Computed properties of CsLuCl2Br2 (R3m)

CsLuCl2Br2 was built from RbYCl2Br2 (R3m; itself made from BaCl2 by substitution) by replacing Rb by Cs, then replacing Y by Lu.

Method
Structure relaxed by r2SCAN in the program VASP. Also run on that structure: the hybrid HSE06@PBE (GPAW). Relaxed separately: PBEsol (GPAW) and the machine-learned potential MACE-MPA-0.

Computing times, on virtual CPUs of a shared Intel Xeon server
Method | k-points | One run
r2SCAN (VASP) | 6×6×6 | not given
r2SCAN (GPAW) | 6×6×6 | 19 min on 6 CPUs
PBEsol (GPAW) | 6×6×6 | 9.4 min on 2 CPUs
LAK (VASP) | 6×6×6 | not given
HSE06@PBE (GPAW) | 3×3×3 | 4.5 min on 2 CPUs
MACE-MPA-0 | n/a | under 1 s on 1 CPU
One run is the wall time to compute the 6-atom cell from scratch, at fixed geometry with those k-points, plus any analysis of its bands, orbitals and charges, which differs between methods.

A machine-learned potential finds that this structure, once disturbed, distorts and gains at least 108 meV per atom. The formation energy's elemental references include the Br2 molecule.

Properties
Method | Band gap (eV) | Formation energy (eV/atom) | Volume per atom (Å³) | Harmonic-mean hole mass (m_e)
r2SCAN | 4.76 | −2.215 | 33.67 | 1.91
HSE06@PBE | 5.46 | n/a | n/a | n/a
PBEsol | 4.18 | −2.005 | 32.37 | n/a
MACE-MPA-0 | n/a | −2.051 | 34.17 | n/a

In r2SCAN the gap is indirect; the valence edge is mainly Cl p and Br p; the conduction edge is mainly Lu d.

Stability
At 0 K, MACE-MPA-0 finds it unstable against strain.

Structure
The crystal is trigonal (R3m). Its primitive cell in extended XYZ format, in Å:
6
Lattice="2.5393 4.3982 0 -2.5393 4.3982 0 0 -2.9321 9.0437" pbc="T T T"
Cl 0 5.864 4.972
Cl 0 2.932 1.91
Br 0 2.932 7.181
Br 0 0 3.941
Cs 0 0 0.132
Lu 0 2.932 4.473

Cs has 4 Br at 3.55 to 3.81 and 4 Cl at 3.43 to 4.20 Å; Lu has 4 Br at 2.71 to 2.98 and 4 Cl at 2.56 to 2.97 Å.